NbCrTi4Si2C8 (Pm)

NbCrTi4Si2C8 was modelled from WTi2SiC4 (Pm; itself made from SiC by substitution) by replacing 50% of the W by Nb in an ordered pattern, then replacing W by Cr.

The geometry is from r2SCAN (our DFT code, 500 eV cutoff) under symmetry constraints. Single-point runs followed with the hybrid HSEsol (our DFT code). Values from PBEsol (our DFT code) follow a separate relaxation.

Computing times, on virtual CPUs of a shared AMD EPYC server
Method | k-points | One run
r2SCAN (our DFT code) | 5×9×3 | 1.7 min on 2 CPUs
r2SCAN (VASP) | 5×9×3 | not given
PBEsol (our DFT code) | 5×9×3 | 2 min on 1 CPU
r2SCAN+rVV10 (our DFT code) | 5×9×3 | 2.1 min on 1 CPU
HSEsol (our DFT code) | 5×9×3 | 2.3 min on 8 CPUs
HSE06 (our DFT code) | 5×9×3 | 1.9 min on 8 CPUs
One run is the wall time to compute the 16-atom cell from scratch, at fixed geometry with those k-points, plus any analysis of its bands, orbitals and charges, which differs between methods.

r2SCAN tends to overstate a metal's moments. The formation energy's elemental references include diamond-cubic C. HSEsol tends to make a metal's bands too wide and its moments too large, so a GGA is often nearer to measurement. HSEsol is HSE06's screened hybrid on PBEsol in place of PBE. The density of states is a broadened average over interpolated bands, and can be 20% or more from the value at the Fermi level itself. The spins were started parallel, and another order may lie lower.

Monoclinic, Pm (No. 6), with a = 5.768 Å, b = 3.263 Å, c = 10.447 Å, β = 91.0°
C 1a (0.689, 0, 0.2604), 1b (0.834, 1/2, 0.7543), 1a (0.026, 0, 0.4930), 1a (0.995, 0, 0.9944), 1b (0.155, 1/2, 0.2559), 1a (0.313, 0, 0.7410), 1b (0.490, 1/2, 0.5118), 1b (0.495, 1/2, 0.0056)
Si 1a (0.008, 0, 0.3079), 1a (0.334, 0, 0.5635)
Ti 1a (0.670, 0, 0.0613), 1b (0.161, 1/2, 0.0583), 1b (0.502, 1/2, 0.3077), 1b (0.487, 1/2, 0.8080)
Nb 1b (0.842, 1/2, 0.5638)
Cr 1a (0.998, 0, 0.8090)

Formation energy (eV/atom): r2SCAN gives −0.150, PBEsol gives 0.019
Spin moment per atom (μB): r2SCAN gives 0.18, HSEsol gives 0.19, PBEsol gives 0.11
Volume per atom (Å³): r2SCAN gives 12.29, PBEsol gives 11.99
Density of states within 0.4 eV of E_F (states/eV per atom): r2SCAN gives 0.21, HSEsol gives 0.10, PBEsol gives 0.36

It has no band gap in r2SCAN. It has none in HSEsol either.